Relaxed structures: Ti3B4

In Ti3B4, every Ti atom was replaced by V, Nb or Ta. Each began in the structure of Ti3B4, and the atoms and the lattice relaxed within its symmetry.

Ti3B4 (Immm), relaxed in SOGGA (VASP):
{"group": "Immm", "cell": {"a": 3.02, "b": 3.218, "c": 13.641}, "sites": [["B", "4i", 0, 0, 0.4355], ["B", "4j", 0, 0.5, 0.1324], ["Ti", "2a", 0, 0, 0], ["Ti", "4j", 0, 0.5, 0.3145]]}

Ti3B4 (Immm), relaxed in AM05 (VASP):
{"group": "Immm", "cell": {"a": 3.022, "b": 3.222, "c": 13.646}, "sites": [["B", "4i", 0, 0, 0.4355], ["B", "4j", 0, 0.5, 0.1322], ["Ti", "2a", 0, 0, 0], ["Ti", "4j", 0, 0.5, 0.3145]]}

Ti3B4 (Immm), relaxed in r2SCAN+rVV10+SOC (our DFT code):
{"group": "Immm", "cell": {"a": 3.029, "b": 3.251, "c": 13.702}, "sites": [["B", "4i", 0, 0, 0.4356], ["B", "4j", 0, 0.5, 0.1319], ["Ti", "2a", 0, 0, 0], ["Ti", "4j", 0, 0.5, 0.3146]]}

Ti3B4 (Immm), relaxed in HSE03 (our DFT code):
{"group": "Immm", "cell": {"a": 3.024, "b": 3.241, "c": 13.667}, "sites": [["B", "4i", 0, 0, 0.4356], ["B", "4j", 0, 0.5, 0.1322], ["Ti", "2a", 0, 0, 0], ["Ti", "4j", 0, 0.5, 0.3148]]}

V3B4 (Immm), relaxed in r2SCAN+rVV10+SOC (our DFT code):
{"group": "Immm", "cell": {"a": 2.965, "b": 3.019, "c": 13.138}, "sites": [["B", "4i", 0, 0, 0.4344], ["B", "4j", 0, 0.5, 0.1368], ["V", "2a", 0, 0, 0], ["V", "4j", 0, 0.5, 0.3124]]}

V3B4 (Immm), relaxed in HSE03 (our DFT code):
{"group": "Immm", "cell": {"a": 2.958, "b": 3.004, "c": 13.083}, "sites": [["B", "4i", 0, 0, 0.4345], ["B", "4j", 0, 0.5, 0.1373], ["V", "2a", 0, 0, 0], ["V", "4j", 0, 0.5, 0.3123]]}

V3B4 (Immm), relaxed in HSE06 (our DFT code):
{"group": "Immm", "cell": {"a": 2.957, "b": 3.001, "c": 13.075}, "sites": [["B", "4i", 0, 0, 0.4345], ["B", "4j", 0, 0.5, 0.1373], ["V", "2a", 0, 0, 0], ["V", "4j", 0, 0.5, 0.3123]]}

Nb3B4 (Immm), relaxed in r2SCAN+rVV10+SOC (our DFT code):
{"group": "Immm", "cell": {"a": 3.141, "b": 3.298, "c": 14.074}, "sites": [["B", "4i", 0, 0, 0.4358], ["B", "4j", 0, 0.5, 0.1324], ["Nb", "2a", 0, 0, 0], ["Nb", "4j", 0, 0.5, 0.315]]}

Nb3B4 (Immm), relaxed in HSE03 (our DFT code):
{"group": "Immm", "cell": {"a": 3.136, "b": 3.287, "c": 14.039}, "sites": [["B", "4i", 0, 0, 0.4357], ["B", "4j", 0, 0.5, 0.1326], ["Nb", "2a", 0, 0, 0], ["Nb", "4j", 0, 0.5, 0.3151]]}

Ta3B4 (Immm), relaxed in SOGGA (VASP):
{"group": "Immm", "cell": {"a": 3.124, "b": 3.263, "c": 13.961}, "sites": [["B", "4i", 0, 0, 0.4357], ["B", "4j", 0, 0.5, 0.1337], ["Ta", "2a", 0, 0, 0], ["Ta", "4j", 0, 0.5, 0.3147]]}

Ta3B4 (Immm), relaxed in AM05 (VASP):
{"group": "Immm", "cell": {"a": 3.124, "b": 3.264, "c": 13.963}, "sites": [["B", "4i", 0, 0, 0.4357], ["B", "4j", 0, 0.5, 0.1336], ["Ta", "2a", 0, 0, 0], ["Ta", "4j", 0, 0.5, 0.3147]]}

Ta3B4 (Immm), relaxed in r2SCAN+rVV10+SOC (our DFT code):
{"group": "Immm", "cell": {"a": 3.127, "b": 3.278, "c": 13.971}, "sites": [["B", "4i", 0, 0, 0.4358], ["B", "4j", 0, 0.5, 0.1337], ["Ta", "2a", 0, 0, 0], ["Ta", "4j", 0, 0.5, 0.3148]]}

Ta3B4 (Immm), relaxed in HSE03 (our DFT code):
{"group": "Immm", "cell": {"a": 3.131, "b": 3.285, "c": 13.988}, "sites": [["B", "4i", 0, 0, 0.4358], ["B", "4j", 0, 0.5, 0.1334], ["Ta", "2a", 0, 0, 0], ["Ta", "4j", 0, 0.5, 0.315]]}

V3B4 (Immm), held on the lattice of Ti3B4, relaxed in r2SCAN (our DFT code):
{"group": "Immm", "cell": {"a": 3.032, "b": 3.258, "c": 13.72}, "sites": [["B", "4i", 0, 0, 0.4344], ["B", "4j", 0, 0.5, 0.1361], ["V", "2a", 0, 0, 0], ["V", "4j", 0, 0.5, 0.3144]]}

V3B4 (Immm), held on the lattice of Ti3B4, relaxed in PBEsol (our DFT code):
{"group": "Immm", "cell": {"a": 3.021, "b": 3.227, "c": 13.651}, "sites": [["B", "4i", 0, 0, 0.4343], ["B", "4j", 0, 0.5, 0.1366], ["V", "2a", 0, 0, 0], ["V", "4j", 0, 0.5, 0.3143]]}

V3B4 (Immm), held on the lattice of Ti3B4, relaxed in r2SCAN+rVV10+SOC (our DFT code):
{"group": "Immm", "cell": {"a": 3.029, "b": 3.251, "c": 13.702}, "sites": [["B", "4i", 0, 0, 0.4344], ["B", "4j", 0, 0.5, 0.1363], ["V", "2a", 0, 0, 0], ["V", "4j", 0, 0.5, 0.3143]]}

V3B4 (Immm), held on the lattice of Ti3B4, relaxed in HSE03 (our DFT code):
{"group": "Immm", "cell": {"a": 3.024, "b": 3.241, "c": 13.667}, "sites": [["B", "4i", 0, 0, 0.4344], ["B", "4j", 0, 0.5, 0.1371], ["V", "2a", 0, 0, 0], ["V", "4j", 0, 0.5, 0.3141]]}

V3B4 (Immm), held on the lattice of Ti3B4, relaxed in HSE06 (our DFT code):
{"group": "Immm", "cell": {"a": 3.022, "b": 3.238, "c": 13.662}, "sites": [["B", "4i", 0, 0, 0.4345], ["B", "4j", 0, 0.5, 0.1372], ["V", "2a", 0, 0, 0], ["V", "4j", 0, 0.5, 0.314]]}
